Relaxed structures: Ru2Cu7Al3

Biaxial strain was applied to Ru2Cu7Al3 in the (001) plane. Positive strain is tensile. The atoms and the rest of the lattice relaxed, so that the only stress is the imposed one.

Ru2Cu7Al3 (I-4m2), spin-polarized, relaxed in r2SCAN (VASP):
{"group": "I-4m2", "cell": {"a": 3.686, "c": 22.033}, "sites": [["Al", "2a", 0, 0, 0], ["Al", "4e", 0, 0, 0.3327], ["Cu", "2c", 0, 0.5, 0.25], ["Cu", "4e", 0, 0, 0.1671], ["Cu", "4f", 0, 0.5, 0.0853], ["Cu", "4f", 0, 0.5, 0.5882], ["Ru", "2b", 0, 0, 0.5], ["Ru", "2d", 0, 0.5, 0.75]]}

Ru2Cu7Al3 (I-4m2), spin-polarized, relaxed in PBEsol (VASP):
{"group": "I-4m2", "cell": {"a": 3.671, "c": 21.983}, "sites": [["Al", "2a", 0, 0, 0], ["Al", "4e", 0, 0, 0.3328], ["Cu", "2c", 0, 0.5, 0.25], ["Cu", "4e", 0, 0, 0.1671], ["Cu", "4f", 0, 0.5, 0.0851], ["Cu", "4f", 0, 0.5, 0.5878], ["Ru", "2b", 0, 0, 0.5], ["Ru", "2d", 0, 0.5, 0.75]]}

Ru2Cu7Al3 (I-4m2), +1% biaxial strain in the (001) plane, spin-polarized, relaxed in r2SCAN (VASP):
{"group": "I-4m2", "cell": {"a": 3.723, "c": 21.661}, "sites": [["Al", "2a", 0, 0, 0], ["Al", "4e", 0, 0, 0.3326], ["Cu", "2c", 0, 0.5, 0.25], ["Cu", "4e", 0, 0, 0.1671], ["Cu", "4f", 0, 0.5, 0.0851], ["Cu", "4f", 0, 0.5, 0.5883], ["Ru", "2b", 0, 0, 0.5], ["Ru", "2d", 0, 0.5, 0.75]]}

Ru2Cu7Al3 (I-4m2), +1% biaxial strain in the (001) plane, spin-polarized, relaxed in PBEsol (VASP):
{"group": "I-4m2", "cell": {"a": 3.708, "c": 21.61}, "sites": [["Al", "2a", 0, 0, 0], ["Al", "4e", 0, 0, 0.3327], ["Cu", "2c", 0, 0.5, 0.25], ["Cu", "4e", 0, 0, 0.1671], ["Cu", "4f", 0, 0.5, 0.0849], ["Cu", "4f", 0, 0.5, 0.5879], ["Ru", "2b", 0, 0, 0.5], ["Ru", "2d", 0, 0.5, 0.75]]}

Ru2Cu7Al3 (I-4m2), +2% biaxial strain in the (001) plane, spin-polarized, relaxed in r2SCAN (VASP):
{"group": "I-4m2", "cell": {"a": 3.759, "c": 21.283}, "sites": [["Al", "2a", 0, 0, 0], ["Al", "4e", 0, 0, 0.3325], ["Cu", "2c", 0, 0.5, 0.25], ["Cu", "4e", 0, 0, 0.1671], ["Cu", "4f", 0, 0.5, 0.085], ["Cu", "4f", 0, 0.5, 0.5886], ["Ru", "2b", 0, 0, 0.5], ["Ru", "2d", 0, 0.5, 0.75]]}

Ru2Cu7Al3 (I-4m2), +2% biaxial strain in the (001) plane, spin-polarized, relaxed in PBEsol (VASP):
{"group": "I-4m2", "cell": {"a": 3.745, "c": 21.211}, "sites": [["Al", "2a", 0, 0, 0], ["Al", "4e", 0, 0, 0.3327], ["Cu", "2c", 0, 0.5, 0.25], ["Cu", "4e", 0, 0, 0.1669], ["Cu", "4f", 0, 0.5, 0.0846], ["Cu", "4f", 0, 0.5, 0.588], ["Ru", "2b", 0, 0, 0.5], ["Ru", "2d", 0, 0.5, 0.75]]}

Ru2Cu7Al3 (I-4m2), +3% biaxial strain in the (001) plane, spin-polarized, relaxed in r2SCAN (VASP):
{"group": "I-4m2", "cell": {"a": 3.796, "c": 20.905}, "sites": [["Al", "2a", 0, 0, 0], ["Al", "4e", 0, 0, 0.3323], ["Cu", "2c", 0, 0.5, 0.25], ["Cu", "4e", 0, 0, 0.1669], ["Cu", "4f", 0, 0.5, 0.0851], ["Cu", "4f", 0, 0.5, 0.5889], ["Ru", "2b", 0, 0, 0.5], ["Ru", "2d", 0, 0.5, 0.75]]}

Ru2Cu7Al3 (I-4m2), +3% biaxial strain in the (001) plane, spin-polarized, relaxed in PBEsol (VASP):
{"group": "I-4m2", "cell": {"a": 3.781, "c": 20.834}, "sites": [["Al", "2a", 0, 0, 0], ["Al", "4e", 0, 0, 0.3328], ["Cu", "2c", 0, 0.5, 0.25], ["Cu", "4e", 0, 0, 0.1667], ["Cu", "4f", 0, 0.5, 0.0844], ["Cu", "4f", 0, 0.5, 0.5882], ["Ru", "2b", 0, 0, 0.5], ["Ru", "2d", 0, 0.5, 0.75]]}

Ru2Cu7Al3 (I-4m2), +3% biaxial strain in the (001) plane, other dimensions held, spin-polarized, relaxed in r2SCAN (VASP):
{"group": "I-4m2", "cell": {"a": 3.796, "c": 22.032}, "sites": [["Al", "2a", 0, 0, 0], ["Al", "4e", 0, 0, 0.3319], ["Cu", "2c", 0, 0.5, 0.25], ["Cu", "4e", 0, 0, 0.1676], ["Cu", "4f", 0, 0.5, 0.0848], ["Cu", "4f", 0, 0.5, 0.5886], ["Ru", "2b", 0, 0, 0.5], ["Ru", "2d", 0, 0.5, 0.75]]}

Ru2Cu7Al3 (I-4m2), +3% biaxial strain in the (001) plane, other dimensions held, spin-polarized, relaxed in PBEsol (VASP):
{"group": "I-4m2", "cell": {"a": 3.781, "c": 21.983}, "sites": [["Al", "2a", 0, 0, 0], ["Al", "4e", 0, 0, 0.332], ["Cu", "2c", 0, 0.5, 0.25], ["Cu", "4e", 0, 0, 0.1676], ["Cu", "4f", 0, 0.5, 0.0844], ["Cu", "4f", 0, 0.5, 0.588], ["Ru", "2b", 0, 0, 0.5], ["Ru", "2d", 0, 0.5, 0.75]]}
